Relaxed structures: CsCl2

One point defect at a time was put into CsCl2: Cl vacancy (1-fold site); Cs vacancy; O interstitial. The perfect cell has 30 atoms. Its lattice was held, and the atoms relaxed.

CsCl2 (P-1), relaxed in PBEsol:
{"group": "P-1", "cell": {"a": 4.707, "b": 4.707, "c": 10.716, "alpha": 77.46, "beta": 77.31, "gamma": 90.0}, "sites": [["Cl", "2i", 0.3152, 0.3138, 0.3699], ["Cl", "2i", 0.4465, 0.4461, 0.107], ["Cs", "2i", 0.1481, 0.1497, 0.7036]]}

A neutral Cl vacancy (1-fold site) in CsCl2 (P-1), 30-atom cell, spin-polarized, relaxed in PBEsol:
29
Lattice="-0.7809 -9.4142 4.6419 1.5617 -4.7071 -9.2837 10.4365 2.3535 -0.6036" pbc="T T T"
Cs 4.782 -4.738 -8.705
Cl 8.175 -4.729 -8.15
Cl 2.566 -7.056 -6.732
Cl 4.844 -2.341 -6.301
Cl 5.09 -7.116 -6.236
Cs 8.181 -2.334 -5.781
Cs 8.453 -7.059 -5.738
Cs 3.681 -4.727 -4.152
Cs 3.697 -9.427 -4.117
Cl 7.079 -9.374 -3.595
Cl 7.065 -4.739 -3.628
Cl 9.709 -9.394 -3.111
Cl 9.692 -4.712 -3.135
Cl 9.694 -0.003 -3.134
Cl 1.403 -2.371 -2.164
Cl 1.42 -11.753 -2.129
Cl 1.405 -7.06 -2.142
Cl 4.041 -7.058 -1.679
Cl 4.058 -2.391 -1.712
Cs 7.394 -2.362 -1.163
Cs 7.388 -7.038 -1.128
Cs 2.906 -9.411 0.524
Cs 2.915 -4.703 0.518
Cl 6.272 -9.393 1.064
Cl 6.294 -4.669 1.09
Cl 8.939 -4.692 1.521
Cl 0.651 -7.054 2.501
Cl 3.292 -7.052 2.962
Cs 6.64 -7.055 3.521

A neutral Cs vacancy in CsCl2 (P-1), 30-atom cell, spin-polarized, relaxed in PBEsol:
29
Lattice="-0.7809 -9.4142 4.6419 1.5617 -4.7071 -9.2837 10.4365 2.3535 -0.6036" pbc="T T T"
Cl 8.451 -4.619 -8.203
Cl 10.823 -4.588 -7.798
Cl 2.501 -7.377 -6.51
Cl 4.853 -7.434 -6.027
Cl 4.691 -2.379 -6.033
Cs 8.094 -2.143 -5.77
Cs 8.476 -7.091 -5.746
Cs 3.62 -4.854 -4.13
Cs 3.562 -9.742 -3.929
Cl 7.034 -4.731 -3.792
Cl 6.962 -9.294 -3.718
Cl 9.705 -4.732 -3.219
Cl 9.801 -0.048 -3.162
Cl 9.742 -9.348 -3.015
Cl 1.408 -7.122 -2.168
Cl 1.522 -2.479 -2.21
Cl 1.444 -11.755 -1.905
Cl 4.061 -2.508 -1.793
Cl 3.972 -7.178 -1.655
Cs 7.411 -2.386 -1.351
Cs 7.338 -6.978 -1.197
Cs 2.94 -4.677 0.439
Cs 2.819 -9.38 0.744
Cl 6.287 -4.527 0.983
Cl 6.231 -9.281 1.063
Cl 9.101 -4.512 1.446
Cl 0.824 -6.881 2.457
Cl 3.316 -6.913 2.937
Cs 6.733 -6.853 3.346

A neutral O interstitial in CsCl2 (P-1), 30-atom cell, relaxed in PBEsol:
31
Lattice="-0.7809 -9.4142 4.6419 1.5617 -4.7071 -9.2837 10.4365 2.3535 -0.6036" pbc="T T T"
Cs 4.51 -4.577 -8.668
Cl 7.905 -4.683 -8.213
Cl 10.542 -4.665 -7.776
Cl 2.257 -7.026 -6.812
Cl 4.911 -7.052 -6.355
Cl 4.811 -2.249 -6.266
Cs 8.12 -2.343 -5.824
Cs 8.262 -7.011 -5.746
Cs 3.854 -4.759 -4.158
Cs 3.692 -9.341 -4.117
Cl 7.041 -9.31 -3.538
Cl 7.132 -4.673 -3.544
Cl 9.402 -0.453 -3.413
Cl 9.681 -9.324 -3.096
Cl 9.787 -4.734 -3.074
O 0.518 -3.632 -2.976
Cl 1.925 -2.808 -2.29
Cl 1.385 -11.677 -2.116
Cl 1.486 -7.088 -2.098
Cl 4.126 -7.05 -1.653
Cl 4.21 -2.087 -1.505
Cs 7.468 -7.012 -1.091
Cs 7.516 -2.312 -1.108
Cs 3.041 -4.678 0.513
Cs 2.902 -9.335 0.565
Cl 6.357 -4.656 1.098
Cl 6.194 -9.156 1.209
Cl 8.983 -4.676 1.58
Cl 0.698 -7.019 2.569
Cl 3.322 -6.988 3.026
Cs 6.657 -6.925 3.624
